Relaxed structures: SnGe13C2

In SnGe13C2, one Ge atom in 39 (site 1 of 13) was replaced by Al or As. All runs used one cell of 48 atoms, in which the atoms and the lattice relaxed.

SnGe13C2 (Cm), relaxed in LDA (CP2K):
{"group": "Cm", "cell": {"a": 6.611, "b": 3.818, "c": 25.223, "beta": 95.02}, "sites": [["C", "2a", 0.001, 0.5, 0.5028], ["C", "2a", 0.2143, 0, 0.6433], ["Ge", "2a", 0.0983, 0, 0.2944], ["Ge", "2a", 0.1234, 0.5, 0.8695], ["Ge", "2a", 0.1301, 0, 0.3901], ["Ge", "2a", 0.2217, 0.5, 0.1642], ["Ge", "2a", 0.2399, 0, 0.7206], ["Ge", "2a", 0.2535, 0.5, 0.2601], ["Ge", "2a", 0.3416, 0.5, 0.5248], ["Ge", "2a", 0.3444, 0, 0.034], ["Ge", "2a", 0.3736, 0.5, 0.6211], ["Ge", "2a", 0.3769, 0, 0.13], ["Ge", "2a", 0.4681, 0.5, 0.9038], ["Ge", "2a", 0.475, 0, 0.4248], ["Ge", "2a", 0.4997, 0.5, 0.9998], ["Sn", "2a", 0.0887, 0.5, 0.7667]]}

Al substituting for Ge (site 1 of 13) in SnGe13C2 (Cm), 1 in 39, relaxed in r2SCAN (our DFT code):
48
Lattice="-0.0006 -6.7175 0 5.8172 3.3593 0 -1.9391 1.1195 25.6211" pbc="T T T"
Ge 1.939 -3.359 0.043
Ge 0 0 0.043
Ge -0.006 -4.475 0.891
Ge 1.945 -1.116 0.891
Ge 3.879 2.233 0.891
Ge 0.015 -4.487 3.327
Ge 1.923 -1.128 3.327
Ge 3.878 2.258 3.327
Ge -0.01 -2.245 4.215
Ge 3.878 -2.227 4.215
Ge 1.95 1.114 4.215
Ge -0.004 -2.242 6.659
Ge 3.878 -2.234 6.659
Ge 1.944 1.117 6.658
Ge 1.939 -3.359 7.537
Ge 0.001 0 7.537
Ge 3.878 0 7.551
Ge 1.939 -3.359 9.975
Ge 0 0 9.975
Ge 3.878 0 9.984
Ge 0.001 -4.479 10.873
Ge 1.938 -1.121 10.873
Ge 3.879 2.241 10.873
C 0.003 -4.48 12.87
C 1.937 -1.121 12.87
C 3.879 2.242 12.87
Ge 0.001 -2.238 13.429
Ge 3.878 -2.241 13.429
Ge 1.938 1.121 13.428
Ge -0.001 -2.239 15.897
Ge 3.877 -2.238 15.897
Ge 1.939 1.12 15.893
C 1.938 -3.366 16.463
C 0.006 0.004 16.463
C 3.871 0.005 16.463
Ge 1.937 -3.364 18.435
Ge 0.004 0.004 18.435
Ge 3.872 0.004 18.435
Sn -0.01 -4.473 19.67
Sn 1.938 -1.129 19.67
Sn 3.886 2.245 19.67
Ge 0.001 -4.479 22.296
Ge 1.938 -1.116 22.296
Ge 3.875 2.239 22.296
Ge -0.001 -2.239 23.195
Ge 3.877 -2.238 23.195
Ge 1.938 1.12 23.162
Al 1.939 1.12 25.613

Al substituting for Ge (site 1 of 13) in SnGe13C2 (Cm), 1 in 39, relaxed in PBEsol (our DFT code):
48
Lattice="-0.0008 -6.699 0.0001 5.8011 3.3502 0.0001 -1.9332 1.1161 25.6379" pbc="T T T"
Ge 1.933 -3.349 0.038
Ge 0 0 0.038
Ge -0.01 -4.461 0.893
Ge 1.943 -1.111 0.893
Ge 3.868 2.223 0.893
Ge 0.016 -4.475 3.329
Ge 1.916 -1.126 3.329
Ge 3.867 2.253 3.329
Ge -0.013 -2.24 4.227
Ge 3.867 -2.218 4.227
Ge 1.946 1.11 4.227
Ge -0.005 -2.236 6.67
Ge 3.867 -2.227 6.67
Ge 1.939 1.114 6.669
Ge 1.934 -3.35 7.558
Ge 0.001 0 7.558
Ge 3.867 0 7.574
Ge 1.933 -3.349 9.995
Ge 0 0 9.995
Ge 3.867 0 10.005
Ge 0.001 -4.467 10.906
Ge 1.932 -1.118 10.906
Ge 3.868 2.235 10.906
C 0.003 -4.468 12.9
C 1.932 -1.118 12.9
C 3.868 2.235 12.9
Ge 0.002 -2.233 13.435
Ge 3.867 -2.234 13.435
Ge 1.933 1.117 13.434
Ge 0 -2.234 15.905
Ge 3.867 -2.232 15.905
Ge 1.934 1.117 15.901
C 1.933 -3.359 16.448
C 0.008 0.005 16.448
C 3.859 0.005 16.449
Ge 1.933 -3.357 18.417
Ge 0.007 0.004 18.417
Ge 3.86 0.004 18.418
Sn -0.011 -4.46 19.676
Sn 1.934 -1.129 19.676
Sn 3.879 2.24 19.676
Ge -0.001 -4.466 22.297
Ge 1.933 -1.116 22.297
Ge 3.867 2.234 22.297
Ge 0 -2.233 23.209
Ge 3.867 -2.232 23.209
Ge 1.934 1.117 23.165
Al 1.934 1.117 25.614

Al substituting for Ge (site 1 of 13) in SnGe13C2 (Cm), 1 in 39, relaxed in LDA (CP2K):
48
Lattice="-0.0004 -6.5986 -0.0001 5.7143 3.2997 -0.0001 -1.9055 1.1001 25.2406" pbc="T T T"
Ge 1.905 -3.299 0.03
Ge 0 0 0.03
Ge -0.007 -4.395 0.875
Ge 1.913 -1.096 0.875
Ge 3.81 2.191 0.875
Ge 0.016 -4.408 3.277
Ge 1.889 -1.109 3.277
Ge 3.81 2.218 3.277
Ge -0.011 -2.206 4.156
Ge 3.809 -2.187 4.156
Ge 1.916 1.094 4.156
Ge -0.005 -2.202 6.564
Ge 3.81 -2.194 6.564
Ge 1.91 1.097 6.564
Ge 1.905 -3.299 7.433
Ge 0 0 7.433
Ge 3.81 0 7.448
Ge 1.905 -3.299 9.835
Ge 0 0 9.835
Ge 3.809 0 9.845
Ge 0.001 -4.4 10.724
Ge 1.904 -1.101 10.724
Ge 3.81 2.201 10.724
C 0.002 -4.401 12.684
C 1.902 -1.101 12.684
C 3.809 2.202 12.684
Ge 0.001 -2.198 13.243
Ge 3.809 -2.2 13.243
Ge 1.903 1.101 13.242
Ge -0.001 -2.2 15.663
Ge 3.809 -2.198 15.663
Ge 1.903 1.101 15.658
C 1.902 -3.308 16.226
C 0.007 0.006 16.226
C 3.801 0.005 16.226
Ge 1.902 -3.306 18.166
Ge 0.005 0.005 18.167
Ge 3.802 0.005 18.167
Sn -0.012 -4.392 19.362
Sn 1.903 -1.111 19.361
Sn 3.819 2.207 19.361
Ge -0.001 -4.399 21.946
Ge 1.903 -1.098 21.945
Ge 3.808 2.2 21.945
Ge -0.001 -2.199 22.836
Ge 3.808 -2.199 22.836
Ge 1.904 1.1 22.798
Al 1.904 1.1 25.211

As substituting for Ge (site 1 of 13) in SnGe13C2 (Cm), 1 in 39, relaxed in r2SCAN (our DFT code):
48
Lattice="-0.0022 -6.7383 -0.0022 5.8345 3.3711 -0.0022 -1.9589 1.131 25.6106" pbc="T T T"
Ge 0.024 -4.507 0.918
Ge 1.915 -1.137 0.92
Ge 3.888 2.28 0.92
Ge -0.018 -4.483 3.371
Ge 1.942 -1.114 3.373
Ge 3.881 2.245 3.373
Ge -0.005 -2.239 4.241
Ge 3.88 -2.245 4.239
Ge 1.932 1.131 4.239
Ge -0.007 -2.242 6.695
Ge 3.881 -2.241 6.693
Ge 1.936 1.129 6.694
Ge 1.937 -3.365 7.559
Ge -0.006 0.004 7.562
Ge 3.882 0.005 7.556
Ge 1.935 -3.364 10.001
Ge -0.008 0.005 10.003
Ge 3.88 0.006 9.999
Ge -0.01 -4.487 10.873
Ge 1.937 -1.119 10.874
Ge 3.883 2.252 10.874
C -0.01 -4.487 12.87
C 1.939 -1.121 12.871
C 3.886 2.251 12.871
Ge -0.008 -2.243 13.421
Ge 3.882 -2.24 13.419
Ge 1.939 1.127 13.421
Ge -0.007 -2.243 15.889
Ge 3.882 -2.241 15.887
Ge 1.937 1.128 15.888
C 3.884 0.004 16.449
C 1.935 -3.362 16.45
C -0.009 0.004 16.452
Ge 1.942 -3.37 18.423
Ge 0.001 0.002 18.425
Ge 3.887 0.002 18.422
Sn -0.003 -4.491 19.611
Sn 1.945 -1.125 19.609
Sn 3.892 2.248 19.609
Ge -0.029 -4.476 22.239
Ge 1.928 -1.128 22.237
Ge 3.887 2.264 22.237
Ge -0.016 -2.237 23.124
Ge 3.873 -2.236 23.122
Ge 1.931 1.132 23.076
Ge -0.017 -2.236 25.579
Ge 3.871 -2.236 25.577
As 1.927 1.134 25.603

As substituting for Ge (site 1 of 13) in SnGe13C2 (Cm), 1 in 39, relaxed in PBEsol (our DFT code):
48
Lattice="-0.0019 -6.7099 -0.0031 5.81 3.3566 -0.0031 -1.9566 1.1296 25.6708" pbc="T T T"
Ge 0.022 -4.487 0.925
Ge 1.909 -1.131 0.928
Ge 3.871 2.268 0.928
Ge -0.02 -4.462 3.376
Ge 1.934 -1.108 3.379
Ge 3.864 2.234 3.379
Ge -0.004 -2.229 4.26
Ge 3.864 -2.237 4.257
Ge 1.921 1.128 4.257
Ge -0.009 -2.231 6.713
Ge 3.863 -2.231 6.71
Ge 1.927 1.125 6.71
Ge 1.928 -3.35 7.592
Ge -0.007 0.005 7.595
Ge 3.864 0.006 7.589
Ge 1.924 -3.348 10.029
Ge -0.011 0.007 10.033
Ge 3.861 0.008 10.028
Ge -0.013 -4.467 10.925
Ge 1.925 -1.112 10.925
Ge 3.863 2.244 10.925
C -0.013 -4.467 12.919
C 1.928 -1.115 12.919
C 3.867 2.243 12.919
Ge 3.863 -2.23 13.447
Ge 1.928 1.124 13.449
Ge -0.01 -2.232 13.45
Ge -0.01 -2.23 15.921
Ge 3.862 -2.23 15.918
Ge 1.926 1.125 15.919
C 1.926 -3.348 16.46
C -0.01 0.006 16.463
C 3.863 0.007 16.459
Ge 1.93 -3.354 18.431
Ge -0.003 0.005 18.435
Ge 3.865 0.006 18.431
Sn -0.008 -4.469 19.658
Sn 1.932 -1.119 19.657
Sn 3.873 2.241 19.657
Ge -0.033 -4.455 22.278
Ge 1.915 -1.12 22.277
Ge 3.865 2.257 22.277
Ge 1.918 1.13 23.131
Ge -0.021 -2.225 23.175
Ge 3.852 -2.224 23.172
Ge -0.023 -2.223 25.631
Ge 3.849 -2.223 25.628
As 1.913 1.133 25.658

As substituting for Ge (site 1 of 13) in SnGe13C2 (Cm), 1 in 39, relaxed in LDA (CP2K):
48
Lattice="-0.0012 -6.6075 -0.002 5.7217 3.3048 -0.002 -1.9205 1.1088 25.2562" pbc="T T T"
Ge 0.025 -4.42 0.906
Ge 1.873 -1.116 0.91
Ge 3.811 2.24 0.91
Ge -0.017 -4.395 3.321
Ge 1.905 -1.093 3.324
Ge 3.806 2.201 3.324
Ge -0.004 -2.196 4.185
Ge 3.806 -2.202 4.183
Ge 1.894 1.109 4.182
Ge -0.009 -2.197 6.601
Ge 3.805 -2.197 6.599
Ge 1.898 1.107 6.599
Ge 1.898 -3.299 7.461
Ge -0.008 0.005 7.463
Ge 3.805 0.006 7.458
Ge 1.899 -3.299 9.864
Ge -0.007 0.005 9.866
Ge 3.806 0.005 9.863
Ge -0.008 -4.401 10.734
Ge 1.9 -1.097 10.735
Ge 3.808 2.207 10.735
C -0.008 -4.401 12.695
C 1.903 -1.1 12.695
C 3.811 2.206 12.695
Ge 3.808 -2.198 13.248
Ge 1.902 1.104 13.249
Ge -0.007 -2.2 13.25
Ge -0.005 -2.199 15.671
Ge 3.808 -2.199 15.669
Ge 1.902 1.105 15.669
C 1.901 -3.3 16.229
C -0.006 0.003 16.231
C 3.808 0.004 16.229
Ge 1.904 -3.303 18.17
Ge -0.001 0.002 18.172
Ge 3.811 0.003 18.171
Sn -0.004 -4.403 19.334
Sn 1.906 -1.102 19.333
Sn 3.815 2.205 19.333
Ge -0.023 -4.392 21.915
Ge 1.898 -1.112 21.913
Ge 3.819 2.217 21.913
Ge 1.9 1.106 22.737
Ge -0.009 -2.197 22.795
Ge 3.805 -2.197 22.793
Ge -0.017 -2.191 25.213
Ge 3.796 -2.193 25.211
As 1.888 1.113 25.235
